Relaxed structures: PbMgS2

In PbMgS2, every Pb atom was replaced by Cd or Sn. Each began in the structure of PbMgS2, and the atoms and the lattice relaxed within its symmetry.

PbMgS2 (I-42d), unstable to distortion according to a learned potential, relaxed in HSE06 (VASP):
{"group": "I-42d", "cell": {"a": 6.253, "c": 11.622}, "sites": [["Mg", "4a", 0, 0, 0], ["Pb", "4b", 0, 0, 0.5], ["S", "8d", 0.1957, 0.75, 0.125]]}

PbMgS2 (I-42d), unstable to distortion according to a learned potential, relaxed in SCAN+rVV10 (VASP):
{"group": "I-42d", "cell": {"a": 6.299, "c": 11.167}, "sites": [["Mg", "4a", 0, 0, 0], ["Pb", "4b", 0, 0, 0.5], ["S", "8d", 0.1952, 0.75, 0.125]]}

PbMgS2 (I-42d), unstable to distortion according to a learned potential, relaxed in WC (SIESTA):
{"group": "I-42d", "cell": {"a": 6.27, "c": 11.603}, "sites": [["Mg", "4a", 0, 0, 0], ["Pb", "4b", 0, 0, 0.5], ["S", "8d", 0.1978, 0.75, 0.125]]}

CdMgS2 (I-42d), relaxed in SCAN+rVV10 (VASP):
{"group": "I-42d", "cell": {"a": 5.731, "c": 11.494}, "sites": [["Cd", "4b", 0, 0, 0.5], ["Mg", "4a", 0, 0, 0], ["S", "8d", 0.2343, 0.75, 0.125]]}

CdMgS2 (I-42d), relaxed in WC (SIESTA):
{"group": "I-42d", "cell": {"a": 5.753, "c": 11.584}, "sites": [["Cd", "4b", 0, 0, 0.5], ["Mg", "4a", 0, 0, 0], ["S", "8d", 0.2391, 0.75, 0.125]]}

SnMgS2 (I-42d), unstable to distortion according to a learned potential, relaxed in PBEsol (VASP):
{"group": "I-42d", "cell": {"a": 6.22, "c": 11.254}, "sites": [["Mg", "4a", 0, 0, 0], ["S", "8d", 0.2044, 0.75, 0.125], ["Sn", "4b", 0, 0, 0.5]]}

SnMgS2 (I-42d), unstable to distortion according to a learned potential, relaxed in r2SCAN (VASP):
{"group": "I-42d", "cell": {"a": 6.31, "c": 11.03}, "sites": [["Mg", "4a", 0, 0, 0], ["S", "8d", 0.2017, 0.75, 0.125], ["Sn", "4b", 0, 0, 0.5]]}

SnMgS2 (I-42d), unstable to distortion according to a learned potential, relaxed in WC (SIESTA):
{"group": "I-42d", "cell": {"a": 6.282, "c": 11.27}, "sites": [["Mg", "4a", 0, 0, 0], ["S", "8d", 0.2048, 0.75, 0.125], ["Sn", "4b", 0, 0, 0.5]]}

CdMgS2 (I-42d), held on the lattice of PbMgS2, relaxed in HSE06 (VASP):
{"group": "I-42d", "cell": {"a": 6.253, "c": 11.622}, "sites": [["Cd", "4b", 0, 0, 0.5], ["Mg", "4a", 0, 0, 0], ["S", "8d", 0.2378, 0.75, 0.125]]}

CdMgS2 (I-42d), held on the lattice of PbMgS2, relaxed in PBEsol (VASP):
{"group": "I-42d", "cell": {"a": 6.218, "c": 11.554}, "sites": [["Cd", "4b", 0, 0, 0.5], ["Mg", "4a", 0, 0, 0], ["S", "8d", 0.241, 0.75, 0.125]]}

CdMgS2 (I-42d), held on the lattice of PbMgS2, relaxed in r2SCAN (VASP):
{"group": "I-42d", "cell": {"a": 6.302, "c": 11.37}, "sites": [["Cd", "4b", 0, 0, 0.5], ["Mg", "4a", 0, 0, 0], ["S", "8d", 0.2373, 0.75, 0.125]]}

CdMgS2 (I-42d), held on the lattice of PbMgS2, relaxed in SCAN+rVV10 (VASP):
{"group": "I-42d", "cell": {"a": 6.292, "c": 11.197}, "sites": [["Cd", "4b", 0, 0, 0.5], ["Mg", "4a", 0, 0, 0], ["S", "8d", 0.2379, 0.75, 0.125]]}

CdMgS2 (I-42d), held on the lattice of PbMgS2, relaxed in WC (SIESTA):
{"group": "I-42d", "cell": {"a": 6.271, "c": 11.601}, "sites": [["Cd", "4b", 0, 0, 0.5], ["Mg", "4a", 0, 0, 0], ["S", "8d", 0.2438, 0.75, 0.125]]}
